Al3Ga3As2Sb4 (Pc)

This crystal was modelled from Ga3AsSb2 (P3m1; itself made from GaSb by substitution) by making a 2 + 2 superlattice of Ga and Al (11-20) planes ({110} on the underlying cubic axes).

Method
VASP relaxed the cell in PBE, with PBE PAW potentials (Al, Ga_d, As, Sb), a 450 eV cutoff, Gaussian smearing of 0.1 eV. A copy was also relaxed with the machine-learned potential PET-OMat-S.

Computing times, on virtual CPUs of a shared server
Method | k-points | One run
PBE (VASP) | 3×2×2 | 6.6 min on 2 CPUs
PET-OMat-S | n/a | under 1 s on 1 CPU
One run is the wall time to compute the 24-atom cell from scratch, at fixed geometry with those k-points, plus any analysis of its bands, orbitals and charges, which differs between methods.

Structure
data_Al3Ga3As2Sb4
_symmetry_space_group_name_H-M 'Pc'
_symmetry_Int_Tables_number 7
_cell_length_a 10.497
_cell_length_b 8.653
_cell_length_c 7.402
_cell_angle_alpha 90
_cell_angle_beta 90.37
_cell_angle_gamma 90
loop_
_atom_site_label
_atom_site_fract_x
_atom_site_fract_y
_atom_site_fract_z
Al1 0.0152 0.1251 0.5003
Ga1 0.0122 0.6242 0.4992
Al2 0.3182 0.1248 0.167
Ga2 0.321 0.6243 0.1672
Al3 0.6663 0.1243 0.8338
Ga3 0.6661 0.375 0.3345
As1 0.082 0.1244 0.1671
As2 0.0838 0.6256 0.1652
Sb1 0.4106 0.1252 0.8329
Sb2 0.4109 0.3747 0.3329
Sb3 0.758 0.1258 0.4998
Sb4 0.7555 0.3753 0.0002

Properties
Property | Method and value
Formation energy (eV/atom) | PBE gives −0.203, PET-OMat-S gives −0.202
Volume per atom (Å³) | PBE gives 28.02, PET-OMat-S gives 27.96
Bulk modulus (GPa) | PET-OMat-S gives 50

It has no band gap in PBE.

Stability
At 0 K, PET-OMat-S finds no imaginary vibration at the zone centre.